Crystal record: Rb3NaCo2F8 (P-3m1)

The starting structure is that of Rb3NaBe2F8 (P-3m1), with Be replaced by Co.

Method
VASP relaxed the atoms and the lattice in PBE+U, with PBE PAW potentials (F, Na_pv, Co, Rb_sv), a 520 eV cutoff, Gaussian smearing of 0.05 eV, U = 3.32 eV on Co d and 4×4×3 k-points along the computed cell's own vectors. r2SCAN was run once at that geometry, with no U, from the same starting spins. The spins are collinear and spin–orbit coupling is left out, so no moment has an orbital part. An atom's moment is the part within a sphere round it, so the atoms' moments needn't add up to the cell's. In a test, such moments on V to Ni lay typically 0.2 to 0.4 μB from measured ordered moments. In a test, a search of spin orders like the one below ended with antiparallel spins for three in four known antiferromagnets, and with parallel ones for seven in eight ferromagnets.

Computing times, on virtual CPUs of a shared Intel Xeon server
Method | k-points | Work | Runs | Total CPU time
PBE+U (VASP) | 4×4×3 | 1 cell of 14 atoms, relaxed | 5 | 2 h
r2SCAN (VASP) | 4×4×3 | 1 cell of 14 atoms, fixed geometry | 1 | 26 min
A total includes any relaxation, mostly from another method's geometry, and further runs for band edges, spin states, other properties or references, whose cells and meshes can differ.

The PBE+U formation energy is against the pure elements, each relaxed by the same method but with no U on Co. It includes the fitted corrections of Wang et al. (2021) that the Materials Project uses: −0.462 eV for each F and −1.638 eV for each Co. In a test on known compounds, such values lay typically 0.05 eV per atom from measured enthalpies, and over 0.18 in one case of ten. It doesn't show whether the crystal is stable against other compounds.

Structure
The crystal is trigonal (P-3m1). Its 14-atom cell in fractional coordinates:
a, b, c = 6.17, 6.17, 7.951 Å; α, β, γ = 90°, 90°, 120°
F 0.3394 0.1697 0.1824
F 0.6606 0.8303 0.8176
F 0.8303 0.1697 0.1824
F 0.8303 0.6606 0.1824
F 0.3333 0.6667 0.4741
F 0.6667 0.3333 0.5259
F 0.1697 0.8303 0.8176
F 0.1697 0.3394 0.8176
Na 0 0 0
Co 0.3333 0.6667 0.7113
Co 0.6667 0.3333 0.2887
Rb 0.3333 0.6667 0.1418
Rb 0 0 0.5
Rb 0.6667 0.3333 0.8582

Spin moments in μB, in the same order of atoms:
PBE+U: 0.04 0.04 0.04 0.04 0.05 0.05 0.04 0.04 0.00 2.74 2.74 0.00 0.00 0.00
r2SCAN: 0.06 0.06 0.06 0.06 0.06 0.06 0.06 0.06 0.00 2.69 2.69 0.00 0.00 0.00

Results
Net spin moment of the 14-atom cell: PBE+U gives 6.00 μB, r2SCAN gives 6.00 μB
Formation energy: PBE+U gives −2.700 eV/atom
Volume: PBE+U gives 18.73 Å³ per atom

In PBE+U the state given has parallel spins, and a gap at the computed k-points. Its spins started with sizes of 4 μB on Co. The crystal was first relaxed from a start with parallel spins, and two other patterns of signs were then tried at that geometry. The first state is the one given. The nearest other had antiparallel spins that cancel, and lay within 1 meV per atom of Co of it, above or below. So small a difference leaves the true order open. The relaxation kept the symmetry of the atoms and their starting spins. Any distortions of under 0.02 Å were then averaged out.